Relaxed structures: Ti2WCo

One point defect at a time was put into Ti2WCo: Ti vacancy; Co vacancy; W vacancy. The perfect cell has 32 atoms. Its lattice was held, and the atoms relaxed.

Ti2WCo (P4/mmm), spin-polarized, relaxed in r2SCAN:
{"group": "P4/mmm", "cell": {"a": 3.076, "c": 6.189}, "sites": [["Co", "1d", 0.5, 0.5, 0.5], ["Ti", "2g", 0, 0, 0.2604], ["W", "1c", 0.5, 0.5, 0]]}

Ti2WCo (P4/mmm), spin-polarized, relaxed in PBEsol:
{"group": "P4/mmm", "cell": {"a": 3.044, "c": 6.104}, "sites": [["Co", "1d", 0.5, 0.5, 0.5], ["Ti", "2g", 0, 0, 0.262], ["W", "1c", 0.5, 0.5, 0]]}

A neutral Ti vacancy in Ti2WCo (P4/mmm), 32-atom cell, spin-polarized, relaxed in r2SCAN (doubtful: the result may have an error that comes from the set-up or the analysis):
{"group": "I4mm", "cell": {"a": 8.699, "c": 12.379}, "sites": [["Co", "8d", 0, 0.2492, 0.7494], ["Co", "8d", 0, 0.2589, 0.251], ["Ti", "2a", 0, 0, 0.3605], ["Ti", "2a", 0, 0, 0.6188], ["Ti", "2a", 0, 0, 0.8514], ["Ti", "4b", 0, 0.5, 0.1295], ["Ti", "4b", 0, 0.5, 0.3711], ["Ti", "8c", 0.2481, 0.2481, 0.6331], ["Ti", "8c", 0.2496, 0.2496, 0.871], ["W", "8d", 0, 0.2271, 0.0063], ["W", "8d", 0, 0.2545, 0.4986]]}

A neutral Ti vacancy in Ti2WCo (P4/mmm), 32-atom cell, spin-polarized, relaxed in PBEsol (doubtful: the result may have an error that comes from the set-up or the analysis):
{"group": "I4mm", "cell": {"a": 8.611, "c": 12.209}, "sites": [["Co", "8d", 0, 0.249, 0.7493], ["Co", "8d", 0, 0.2592, 0.2514], ["Ti", "2a", 0, 0, 0.3577], ["Ti", "2a", 0, 0, 0.6195], ["Ti", "2a", 0, 0, 0.8504], ["Ti", "4b", 0, 0.5, 0.1308], ["Ti", "4b", 0, 0.5, 0.3705], ["Ti", "8c", 0.2483, 0.2483, 0.6336], ["Ti", "8c", 0.2494, 0.2494, 0.8705], ["W", "8d", 0, 0.2295, 0.0064], ["W", "8d", 0, 0.2548, 0.4985]]}

A neutral Co vacancy in Ti2WCo (P4/mmm), 32-atom cell, spin-polarized, relaxed in r2SCAN:
{"group": "I4/mmm", "cell": {"a": 8.699, "c": 12.379}, "sites": [["Co", "2b", 0, 0, 0.5], ["Co", "4c", 0, 0.5, 0], ["Co", "8h", 0.2457, 0.2457, 0.5], ["Ti", "16n", 0, 0.2463, 0.1186], ["Ti", "16n", 0, 0.2512, 0.3805], ["W", "4d", 0, 0.5, 0.25], ["W", "4e", 0, 0, 0.2538], ["W", "8f", 0.25, 0.25, 0.25]]}

A neutral Co vacancy in Ti2WCo (P4/mmm), 32-atom cell, spin-polarized, relaxed in PBEsol:
{"group": "I4/mmm", "cell": {"a": 8.611, "c": 12.209}, "sites": [["Co", "2b", 0, 0, 0.5], ["Co", "4c", 0, 0.5, 0], ["Co", "8h", 0.2448, 0.2448, 0.5], ["Ti", "16n", 0, 0.2467, 0.1178], ["Ti", "16n", 0, 0.2515, 0.381], ["W", "4d", 0, 0.5, 0.25], ["W", "4e", 0, 0, 0.2536], ["W", "8f", 0.25, 0.25, 0.25]]}

A neutral W vacancy in Ti2WCo (P4/mmm), 32-atom cell, spin-polarized, relaxed in r2SCAN:
{"group": "I4/mmm", "cell": {"a": 8.699, "c": 12.379}, "sites": [["Co", "4d", 0, 0.5, 0.25], ["Co", "4e", 0, 0, 0.253], ["Co", "8f", 0.25, 0.25, 0.25], ["Ti", "16n", 0, 0.2415, 0.1271], ["Ti", "16n", 0, 0.2518, 0.3688], ["W", "2b", 0, 0, 0.5], ["W", "4c", 0, 0.5, 0], ["W", "8h", 0.2475, 0.2475, 0.5]]}

A neutral W vacancy in Ti2WCo (P4/mmm), 32-atom cell, spin-polarized, relaxed in PBEsol:
{"group": "I4/mmm", "cell": {"a": 8.611, "c": 12.209}, "sites": [["Co", "4d", 0, 0.5, 0.25], ["Co", "4e", 0, 0, 0.2524], ["Co", "8f", 0.25, 0.25, 0.25], ["Ti", "16n", 0, 0.2407, 0.1274], ["Ti", "16n", 0, 0.2522, 0.3681], ["W", "2b", 0, 0, 0.5], ["W", "4c", 0, 0.5, 0], ["W", "8h", 0.2478, 0.2478, 0.5]]}
